Relaxed structures: Ba2CaIrO6

In Ba2CaIrO6, one Ba atom in 6 was replaced by K, Sr or La. All runs used one cell of 30 atoms, in which the atoms and the lattice relaxed.

Ba2CaIrO6 (Fm-3m), relaxed in LDA (VASP):
{"group": "Fm-3m", "cell": {"a": 8.254}, "sites": [["Ba", "8c", 0.25, 0.25, 0.25], ["Ca", "4a", 0, 0, 0], ["Ir", "4b", 0, 0, 0.5], ["O", "24e", 0, 0, 0.2675]]}

K substituting for Ba in Ba2CaIrO6 (Fm-3m), 1 in 6, relaxed in LDA (VASP):
{"group": "I-4m2", "cell": {"a": 5.827, "c": 24.736}, "sites": [["Ba", "2b", 0, 0, 0.5], ["Ba", "4e", 0, 0, 0.165], ["Ba", "4e", 0, 0, 0.3334], ["Ca", "2d", 0, 0.5, 0.75], ["Ca", "4f", 0, 0.5, 0.0817], ["Ir", "2c", 0, 0.5, 0.25], ["Ir", "4f", 0, 0.5, 0.5837], ["K", "2a", 0, 0, 0], ["O", "4f", 0, 0.5, 0.1724], ["O", "4f", 0, 0.5, 0.5073], ["O", "4f", 0, 0.5, 0.6612], ["O", "8h", 0.2321, 0.2679, 0.25], ["O", "16j", 0.2285, 0.2655, 0.585]]}

Sr substituting for Ba in Ba2CaIrO6 (Fm-3m), 1 in 6, relaxed in LDA (VASP):
30
Lattice="0.0217 4.1181 -4.108 0.0047 4.1223 4.1121 12.3587 4.1598 -0.0236" pbc="T T T"
Ca 12.378 8.286 -4.1
O 3.944 4.058 -2.212
O 8.13 8.21 -2.201
Ba 6.164 6.209 -2.062
Ba 10.287 6.196 -2.051
Sr 2.078 6.264 -2.065
O 0.224 4.337 -1.873
O 2.198 8.163 -0.194
O 0.053 2.215 -0.121
O 6.31 4.107 -0.123
O 4.144 6.345 -0.133
O 10.465 8.258 -0.148
O 8.288 10.467 -0.053
Ir 0.026 4.13 0.033
Ca 4.103 4.145 -0.012
Ir 8.228 4.143 -0.005
O 8.193 6.063 0.046
Ir 4.098 8.262 -0.011
Ca 8.241 8.266 -0.004
O 3.985 1.937 0.125
O 10.147 4.179 0.115
O 6.019 8.315 0.13
O 1.926 4.123 0.216
O 12.342 10.2 0.168
O 12.243 8.115 1.916
Ba 6.177 6.21 2.039
Ba 2.062 6.203 2.067
Ba 10.301 6.207 2.061
O 4.234 4.257 2.191
O 8.351 8.317 2.194

La substituting for Ba in Ba2CaIrO6 (Fm-3m), 1 in 6, relaxed in LDA (VASP):
30
Lattice="-0.0411 4.1175 -4.1012 0.0011 4.1147 4.0983 12.3457 4.0561 0.0618" pbc="T T T"
O 4.189 3.838 -2.144
O 8.305 8.149 -2.142
La 2.021 5.982 -2.035
Ba 6.138 6.139 -1.994
Ba 10.218 6.167 -2.021
O 12.237 8.491 -1.892
O -0.005 2.197 -0.298
O 1.935 4.191 -0.321
O 3.853 6.302 -0.302
O 10.144 4.068 -0.092
O 5.953 8.167 -0.089
Ir 0.021 4.103 -0.042
Ir 8.217 4.093 0.044
Ca 8.198 8.204 0.048
O 8.155 10.401 -0.016
Ca 4.103 4.091 0.059
O 8.233 6.013 0.109
Ir 4.027 8.216 0.057
O 6.289 4.115 0.166
O 0.042 6.017 0.206
O 10.446 8.176 0.221
O 2.108 8.352 0.302
O 4.026 1.906 0.409
O 0.369 3.708 1.854
Ba 2.033 6.149 2.036
Ba 6.203 6.137 2.116
Ba 10.27 6.142 2.074
O 8.092 8.271 2.231
O 3.92 4.328 2.255
Ca 12.333 8.156 4.102
